Relaxed structures: Mg2ScWO6

In Mg2ScWO6, a fraction x of the O atoms was replaced by S. Every composition used one cell of 10 atoms with 6 of these sites, and the atoms and the lattice relaxed.

Mg2ScWO6 (R3), relaxed in r2SCAN+D3(BJ)-ATM:
{"group": "R3", "cell": {"a": 5.169, "c": 14.005}, "sites": [["Mg", "3a", 0, 0, 0.4962], ["Mg", "3a", 0, 0, 0.9944], ["O", "9b", 0.0328, 0.3409, 0.2678], ["O", "9b", 0.0419, 0.6708, 0.7722], ["Sc", "3a", 0, 0, 0.7066], ["W", "3a", 0, 0, 0.2002]]}

Mg2ScWO6 (R3), relaxed in HSE06:
{"group": "R3", "cell": {"a": 5.174, "c": 14.029}, "sites": [["Mg", "3a", 0, 0, 0.0062], ["Mg", "3a", 0, 0, 0.5045], ["O", "9b", 0.006, 0.3668, 0.0653], ["O", "9b", 0.0069, 0.711, 0.894], ["Sc", "3a", 0, 0, 0.2939], ["W", "3a", 0, 0, 0.7999]]}

Mg2ScWSO5 (P1), relaxed in PBEsol:
10
Lattice="5.5722 -0.0903 0.2729 2.6906 4.509 0.0149 2.9608 1.3749 4.9342" pbc="T T T"
Sc 2.861 1.246 0.834
O 6.424 1.04 1.831
O 3.488 2.872 1.959
O 6.662 4.418 1.986
Mg 5.574 2.753 2.607
W 8.22 4.265 3.145
O 4.999 1.366 4.127
O 7.265 3.034 4.317
S 4.577 4.372 4.26
Mg 3.153 1.893 4.663

Mg2ScWSO5 (P1), relaxed in r2SCAN+D3(BJ)-ATM:
10
Lattice="5.5513 -0.0787 0.2843 2.6894 4.4992 0.0226 2.9611 1.3793 4.97" pbc="T T T"
Sc 2.852 1.266 0.856
O 6.4 1.071 1.856
O 3.515 2.906 1.951
O 6.652 4.411 1.997
Mg 5.568 2.765 2.647
W 8.199 4.27 3.187
O 4.967 1.355 4.155
O 7.253 3.003 4.339
S 4.583 4.364 4.284
Mg 8.69 1.802 5.032

Mg2ScWSO5 (P1), relaxed in HSE06:
10
Lattice="5.5576 -0.0709 0.2943 2.6993 4.5031 0.0151 2.9742 1.3708 4.9904" pbc="T T T"
Sc 2.861 1.267 0.851
O 6.415 1.063 1.866
O 3.51 2.907 1.979
O 6.668 4.427 2.008
Mg 5.598 2.77 2.666
W 8.208 4.275 3.189
O 4.994 1.345 4.169
S 4.594 4.353 4.304
O 7.269 3.009 4.365
Mg 8.714 1.81 5.045

Mg2ScWS3O3 (P1), relaxed in PBEsol:
10
Lattice="5.6366 0.2857 0.0894 3.0374 5.4044 0.0126 2.9247 1.8956 5.295" pbc="T T T"
Mg 3.097 5.192 0.244
Sc 3.321 2.148 1.151
O 3.801 3.998 1.794
O 7.048 5.73 1.805
S 6.522 1.897 1.853
Mg 5.745 4.275 2.393
W 8.468 5.703 3.338
S 7.55 3.739 4.273
O 7.631 6.869 4.333
S 4.78 5.186 4.545

Mg2ScWS3O3 (P1), relaxed in r2SCAN+D3(BJ)-ATM:
10
Lattice="5.6488 0.2766 0.0955 3.0359 5.3912 0.0145 2.9339 1.8867 5.3111" pbc="T T T"
Mg 3.102 5.176 0.254
Sc 3.321 2.133 1.154
O 3.812 3.983 1.788
O 7.05 5.698 1.826
S 6.52 1.89 1.855
Mg 5.747 4.248 2.407
W 8.47 5.692 3.366
S 7.577 3.711 4.294
O 7.652 6.856 4.367
S 4.799 5.185 4.533

Mg2ScWS3O3 (P1), relaxed in HISS:
10
Lattice="5.6776 0.2822 0.0981 3.0574 5.3839 -0.0022 2.9543 1.868 5.2928" pbc="T T T"
Mg 3.135 5.164 0.219
Sc 3.319 2.125 1.148
O 3.811 3.983 1.781
O 7.094 5.708 1.814
S 6.555 1.889 1.865
Mg 5.776 4.257 2.368
W 8.526 5.666 3.332
S 7.639 3.712 4.301
O 7.716 6.804 4.338
S 4.84 5.153 4.495

Mg2ScWS3O3 (P1), relaxed in HSE06:
10
Lattice="5.6725 0.2756 0.0891 3.0477 5.3947 0.0087 2.9397 1.8853 5.3226" pbc="T T T"
Mg 3.121 5.176 0.242
Sc 3.327 2.135 1.149
O 3.813 3.983 1.791
O 7.076 5.715 1.825
S 6.548 1.889 1.863
Mg 5.762 4.264 2.404
W 8.499 5.69 3.355
S 7.61 3.721 4.311
O 7.686 6.834 4.363
S 4.816 5.176 4.532

Mg2ScWS5O (P1), relaxed in PBEsol:
10
Lattice="6.08 0.0049 0.2908 3.0216 5.3936 0.1727 3.2473 1.8666 5.6556" pbc="T T T"
Sc 2.833 1.815 0.886
S 4.041 3.764 2.03
S 7.307 5.558 2.338
O 7.163 1.547 2.377
Mg 6.334 3.379 3.141
W 9.356 5.593 3.614
S 5.009 5.21 4.833
S 5.379 1.827 4.912
S 8.091 3.849 4.936
Mg 12.134 7.238 6.056

Mg2ScWS5O (P1), relaxed in r2SCAN+D3(BJ)-ATM:
10
Lattice="6.0878 0.0128 0.2867 3.0327 5.4147 0.1651 3.2482 1.8708 5.6963" pbc="T T T"
Sc 2.872 1.815 0.88
S 4.06 3.785 2.05
S 7.335 5.555 2.325
O 7.159 1.568 2.409
Mg 6.33 3.419 3.188
W 9.394 5.643 3.613
S 5.352 1.851 4.919
S 5.004 5.232 4.882
S 8.104 3.839 4.958
Mg 12.144 7.254 6.072

Mg2ScWS5O (P1), relaxed in HSE06:
10
Lattice="6.1041 0.0161 0.2836 3.0437 5.4423 0.1625 3.2542 1.8804 5.712" pbc="T T T"
Sc 2.903 1.824 0.87
S 4.056 3.809 2.071
S 7.378 5.579 2.319
O 7.19 1.565 2.435
Mg 6.326 3.465 3.223
W 9.432 5.692 3.598
S 5.368 1.855 4.935
S 5.002 5.242 4.897
S 8.114 3.869 4.972
Mg 12.165 7.283 6.034

Mg2ScWS6 (R3), relaxed in PBEsol:
{"group": "R3", "cell": {"a": 6.297, "c": 16.907}, "sites": [["Mg", "3a", 0, 0, 0.0004], ["Mg", "3a", 0, 0, 0.5032], ["S", "9b", 0.0072, 0.3682, 0.9363], ["S", "9b", 0.0342, 0.6823, 0.7739], ["Sc", "3a", 0, 0, 0.6928], ["W", "3a", 0, 0, 0.1907]]}

Mg2ScWS6 (R3), relaxed in r2SCAN+D3(BJ)-ATM:
{"group": "R3", "cell": {"a": 6.304, "c": 17.013}, "sites": [["Mg", "3a", 0, 0, 0.4968], ["Mg", "3a", 0, 0, 0.9988], ["S", "9b", 0.0117, 0.6997, 0.8933], ["S", "9b", 0.031, 0.3393, 0.3978], ["Sc", "3a", 0, 0, 0.3058], ["W", "3a", 0, 0, 0.8079]]}

Mg2ScWS6 (R3), relaxed in HISS:
{"group": "R3", "cell": {"a": 6.315, "c": 16.973}, "sites": [["Mg", "3a", 0, 0, 0.0009], ["Mg", "3a", 0, 0, 0.4998], ["S", "9b", 0.0056, 0.3662, 0.9351], ["S", "9b", 0.0374, 0.6787, 0.7733], ["Sc", "3a", 0, 0, 0.6963], ["W", "3a", 0, 0, 0.1951]]}

Mg2ScWS6 (R3), relaxed in HSE06:
{"group": "R3", "cell": {"a": 6.324, "c": 17.016}, "sites": [["Mg", "3a", 0, 0, 0.0007], ["Mg", "3a", 0, 0, 0.5017], ["S", "9b", 0.0063, 0.3668, 0.9355], ["S", "9b", 0.0358, 0.6795, 0.7737], ["Sc", "3a", 0, 0, 0.6946], ["W", "3a", 0, 0, 0.1929]]}
